Relaxed structures: Ni2AlAs

Biaxial strain was applied to Ni2AlAs in the (010) plane. Positive strain is tensile. Indices refer to the conventional cell of the ordered crystal (Pmc21). The atoms and the rest of the lattice relaxed, so that the only stress is the imposed one.

Ni2AlAs (Pmc21), -1% biaxial strain in the (010) plane, relaxed in PBE (VASP):
{"group": "Pmc2_1", "cell": {"a": 3.559, "b": 5.757, "c": 5.265}, "sites": [["Al", "2b", 0.5, 0.149, 0.8171], ["As", "2a", 0, 0.3309, 0.1811], ["Ni", "2a", 0, 0.0655, 0.5124], ["Ni", "2b", 0.5, 0.4394, 0.4895]]}

Ni2AlAs (Pmc21), -2% biaxial strain in the (010) plane, relaxed in PBE (VASP):
{"group": "Pmc2_1", "cell": {"a": 3.523, "b": 5.836, "c": 5.212}, "sites": [["Al", "2b", 0.5, 0.1529, 0.817], ["As", "2a", 0, 0.3295, 0.1821], ["Ni", "2a", 0, 0.0639, 0.5115], ["Ni", "2b", 0.5, 0.4411, 0.4895]]}

Ni2AlAs (Pmc21), -3% biaxial strain in the (010) plane, relaxed in PBE (VASP):
{"group": "Pmc2_1", "cell": {"a": 3.487, "b": 5.921, "c": 5.159}, "sites": [["Al", "2b", 0.5, 0.1568, 0.8165], ["As", "2a", 0, 0.328, 0.1834], ["Ni", "2a", 0, 0.0619, 0.5104], ["Ni", "2b", 0.5, 0.4434, 0.4896]]}

Ni2AlAs (Pmc21), -3% biaxial strain in the (010) plane, other dimensions held, relaxed in PBE (VASP):
{"group": "Pmc2_1", "cell": {"a": 3.487, "b": 5.68, "c": 5.159}, "sites": [["Al", "2b", 0.5, 0.1493, 0.8201], ["As", "2a", 0, 0.3313, 0.1778], ["Ni", "2a", 0, 0.068, 0.514], ["Ni", "2b", 0.5, 0.4371, 0.488]]}
